Relaxed structures: LuCo4Ga

In LuCo4Ga, every Lu atom was replaced by Ti or Y. Each began in the structure of LuCo4Ga, and the atoms and the lattice relaxed within its symmetry.

LuCo4Ga (F-43m), spin-polarized, relaxed in r2SCAN (our DFT code):
{"group": "F-43m", "cell": {"a": 6.871}, "sites": [["Co", "16e", 0.1251, 0.1251, 0.6251], ["Ga", "4c", 0.25, 0.25, 0.25], ["Lu", "4a", 0, 0, 0]]}

LuCo4Ga (F-43m), spin-polarized, relaxed in PBEsol (our DFT code):
{"group": "F-43m", "cell": {"a": 6.753}, "sites": [["Co", "16e", 0.1241, 0.1241, 0.6241], ["Ga", "4c", 0.25, 0.25, 0.25], ["Lu", "4a", 0, 0, 0]]}

LuCo4Ga (F-43m), spin-polarized, relaxed in LDA (VASP) (doubtful):
{"group": "F-43m", "cell": {"a": 6.657}, "sites": [["Co", "16e", 0.1239, 0.1239, 0.6239], ["Ga", "4c", 0.25, 0.25, 0.25], ["Lu", "4a", 0, 0, 0]]}

LuCo4Ga (F-43m), spin-polarized, relaxed in mBEEF (VASP):
{"group": "F-43m", "cell": {"a": 6.831}, "sites": [["Co", "16e", 0.1267, 0.1267, 0.6267], ["Ga", "4c", 0.25, 0.25, 0.25], ["Lu", "4a", 0, 0, 0]]}

LuCo4Ga (F-43m), spin-polarized, relaxed in HSE06 (our DFT code):
{"group": "F-43m", "cell": {"a": 7.06}, "sites": [["Co", "16e", 0.1286, 0.1286, 0.6286], ["Ga", "4c", 0.25, 0.25, 0.25], ["Lu", "4a", 0, 0, 0]]}

TiCo4Ga (F-43m), spin-polarized, relaxed in PBEsol (our DFT code):
{"group": "F-43m", "cell": {"a": 6.526}, "sites": [["Co", "16e", 0.1243, 0.1243, 0.6243], ["Ga", "4c", 0.25, 0.25, 0.25], ["Ti", "4a", 0, 0, 0]]}

TiCo4Ga (F-43m), spin-polarized, relaxed in LDA (VASP) (doubtful):
{"group": "F-43m", "cell": {"a": 6.449}, "sites": [["Co", "16e", 0.1243, 0.1243, 0.6243], ["Ga", "4c", 0.25, 0.25, 0.25], ["Ti", "4a", 0, 0, 0]]}

TiCo4Ga (F-43m), spin-polarized, relaxed in mBEEF (VASP) (doubtful):
{"group": "F-43m", "cell": {"a": 6.609}, "sites": [["Co", "16e", 0.1262, 0.1262, 0.6262], ["Ga", "4c", 0.25, 0.25, 0.25], ["Ti", "4a", 0, 0, 0]]}

YCo4Ga (F-43m), spin-polarized, relaxed in PBEsol (our DFT code):
{"group": "F-43m", "cell": {"a": 6.815}, "sites": [["Co", "16e", 0.1238, 0.1238, 0.6238], ["Ga", "4c", 0.25, 0.25, 0.25], ["Y", "4a", 0, 0, 0]]}

YCo4Ga (F-43m), spin-polarized, relaxed in LDA (VASP) (doubtful):
{"group": "F-43m", "cell": {"a": 6.72}, "sites": [["Co", "16e", 0.1236, 0.1236, 0.6236], ["Ga", "4c", 0.25, 0.25, 0.25], ["Y", "4a", 0, 0, 0]]}

YCo4Ga (F-43m), spin-polarized, relaxed in mBEEF (VASP):
{"group": "F-43m", "cell": {"a": 6.915}, "sites": [["Co", "16e", 0.127, 0.127, 0.627], ["Ga", "4c", 0.25, 0.25, 0.25], ["Y", "4a", 0, 0, 0]]}

YCo4Ga (F-43m), spin-polarized, relaxed in HSE06 (our DFT code):
{"group": "F-43m", "cell": {"a": 7.128}, "sites": [["Co", "16e", 0.129, 0.129, 0.629], ["Ga", "4c", 0.25, 0.25, 0.25], ["Y", "4a", 0, 0, 0]]}

TiCo4Ga (F-43m), held on the lattice of LuCo4Ga, spin-polarized, relaxed in r2SCAN (our DFT code) (doubtful):
{"group": "F-43m", "cell": {"a": 6.871}, "sites": [["Co", "16e", 0.1257, 0.1257, 0.6257], ["Ga", "4c", 0.25, 0.25, 0.25], ["Ti", "4a", 0, 0, 0]]}

TiCo4Ga (F-43m), held on the lattice of LuCo4Ga, spin-polarized, relaxed in PBEsol (our DFT code) (doubtful):
{"group": "F-43m", "cell": {"a": 6.753}, "sites": [["Co", "16e", 0.1247, 0.1247, 0.6247], ["Ga", "4c", 0.25, 0.25, 0.25], ["Ti", "4a", 0, 0, 0]]}

TiCo4Ga (F-43m), held on the lattice of LuCo4Ga, spin-polarized, relaxed in LDA (VASP) (doubtful):
{"group": "F-43m", "cell": {"a": 6.657}, "sites": [["Co", "16e", 0.1243, 0.1243, 0.6243], ["Ga", "4c", 0.25, 0.25, 0.25], ["Ti", "4a", 0, 0, 0]]}

TiCo4Ga (F-43m), held on the lattice of LuCo4Ga, spin-polarized, relaxed in mBEEF (VASP) (doubtful):
{"group": "F-43m", "cell": {"a": 6.832}, "sites": [["Co", "16e", 0.1268, 0.1268, 0.6268], ["Ga", "4c", 0.25, 0.25, 0.25], ["Ti", "4a", 0, 0, 0]]}
